Relaxed structures: Cr3B4

In Cr3B4, every Cr atom was replaced by Mo or W. Each began in the structure of Cr3B4, and the atoms and the lattice relaxed within its symmetry.

Cr3B4 (Immm), relaxed in r2SCAN+rVV10:
{"group": "Immm", "cell": {"a": 2.892, "b": 2.92, "c": 12.954}, "sites": [["B", "4i", 0, 0, 0.4336], ["B", "4j", 0, 0.5, 0.3595], ["Cr", "2a", 0, 0, 0], ["Cr", "4j", 0, 0.5, 0.1857]]}

Cr3B4 (Immm), relaxed in HSE06:
{"group": "Immm", "cell": {"a": 2.867, "b": 2.907, "c": 12.95}, "sites": [["B", "4i", 0, 0, 0.4335], ["B", "4j", 0, 0.5, 0.3588], ["Cr", "2a", 0, 0, 0], ["Cr", "4j", 0, 0.5, 0.1852]]}

Cr3B4 (Immm), relaxed in HISS+SOC:
{"group": "Immm", "cell": {"a": 2.86, "b": 2.88, "c": 12.957}, "sites": [["B", "4i", 0, 0, 0.4341], ["B", "4j", 0, 0.5, 0.3575], ["Cr", "2a", 0, 0, 0], ["Cr", "4j", 0, 0.5, 0.1831]]}

Mo3B4 (Immm), relaxed in PBEsol:
{"group": "Immm", "cell": {"a": 3.06, "b": 3.135, "c": 13.846}, "sites": [["B", "4i", 0, 0, 0.4351], ["B", "4j", 0, 0.5, 0.1356], ["Mo", "2a", 0, 0, 0], ["Mo", "4j", 0, 0.5, 0.3165]]}

Mo3B4 (Immm), relaxed in r2SCAN+rVV10:
{"group": "Immm", "cell": {"a": 3.066, "b": 3.145, "c": 13.884}, "sites": [["B", "4i", 0, 0, 0.4352], ["B", "4j", 0, 0.5, 0.1355], ["Mo", "2a", 0, 0, 0], ["Mo", "4j", 0, 0.5, 0.3167]]}

Mo3B4 (Immm), relaxed in HSE06:
{"group": "Immm", "cell": {"a": 3.065, "b": 3.126, "c": 13.837}, "sites": [["B", "4i", 0, 0, 0.4351], ["B", "4j", 0, 0.5, 0.136], ["Mo", "2a", 0, 0, 0], ["Mo", "4j", 0, 0.5, 0.3169]]}

Mo3B4 (Immm), relaxed in HISS+SOC:
{"group": "Immm", "cell": {"a": 3.055, "b": 3.115, "c": 13.769}, "sites": [["B", "4i", 0, 0, 0.4351], ["B", "4j", 0, 0.5, 0.136], ["Mo", "2a", 0, 0, 0], ["Mo", "4j", 0, 0.5, 0.3168]]}

W3B4 (Immm), relaxed in r2SCAN:
{"group": "Immm", "cell": {"a": 3.067, "b": 3.16, "c": 13.922}, "sites": [["B", "4i", 0, 0, 0.4355], ["B", "4j", 0, 0.5, 0.136], ["W", "2a", 0, 0, 0], ["W", "4j", 0, 0.5, 0.3169]]}

W3B4 (Immm), relaxed in r2SCAN+rVV10:
{"group": "Immm", "cell": {"a": 3.063, "b": 3.155, "c": 13.892}, "sites": [["B", "4i", 0, 0, 0.4355], ["B", "4j", 0, 0.5, 0.1361], ["W", "2a", 0, 0, 0], ["W", "4j", 0, 0.5, 0.3167]]}

W3B4 (Immm), relaxed in HSE06:
{"group": "Immm", "cell": {"a": 3.065, "b": 3.151, "c": 13.867}, "sites": [["B", "4i", 0, 0, 0.4355], ["B", "4j", 0, 0.5, 0.1364], ["W", "2a", 0, 0, 0], ["W", "4j", 0, 0.5, 0.3169]]}

W3B4 (Immm), relaxed in HISS+SOC:
{"group": "Immm", "cell": {"a": 3.053, "b": 3.142, "c": 13.793}, "sites": [["B", "4i", 0, 0, 0.4355], ["B", "4j", 0, 0.5, 0.1364], ["W", "2a", 0, 0, 0], ["W", "4j", 0, 0.5, 0.3169]]}

Mo3B4 (Immm), held on the lattice of Cr3B4, relaxed in r2SCAN:
{"group": "Immm", "cell": {"a": 2.898, "b": 2.923, "c": 12.969}, "sites": [["B", "4i", 0, 0, 0.4353], ["B", "4j", 0, 0.5, 0.3654], ["Mo", "2a", 0, 0, 0], ["Mo", "4j", 0, 0.5, 0.1857]]}

Mo3B4 (Immm), held on the lattice of Cr3B4, relaxed in PBEsol:
{"group": "Immm", "cell": {"a": 2.883, "b": 2.92, "c": 12.932}, "sites": [["B", "4i", 0, 0, 0.4353], ["B", "4j", 0, 0.5, 0.3653], ["Mo", "2a", 0, 0, 0], ["Mo", "4j", 0, 0.5, 0.1859]]}

Mo3B4 (Immm), held on the lattice of Cr3B4, relaxed in r2SCAN+rVV10:
{"group": "Immm", "cell": {"a": 2.892, "b": 2.92, "c": 12.954}, "sites": [["B", "4i", 0, 0, 0.4353], ["B", "4j", 0, 0.5, 0.3654], ["Mo", "2a", 0, 0, 0], ["Mo", "4j", 0, 0.5, 0.1857]]}

Mo3B4 (Immm), held on the lattice of Cr3B4, relaxed in HSE06:
{"group": "Immm", "cell": {"a": 2.868, "b": 2.906, "c": 12.949}, "sites": [["B", "4i", 0, 0, 0.4353], ["B", "4j", 0, 0.5, 0.3653], ["Mo", "2a", 0, 0, 0], ["Mo", "4j", 0, 0.5, 0.1858]]}

Mo3B4 (Immm), held on the lattice of Cr3B4, relaxed in HISS+SOC:
{"group": "Immm", "cell": {"a": 2.859, "b": 2.881, "c": 12.957}, "sites": [["B", "4i", 0, 0, 0.4353], ["B", "4j", 0, 0.5, 0.3654], ["Mo", "2a", 0, 0, 0], ["Mo", "4j", 0, 0.5, 0.1856]]}
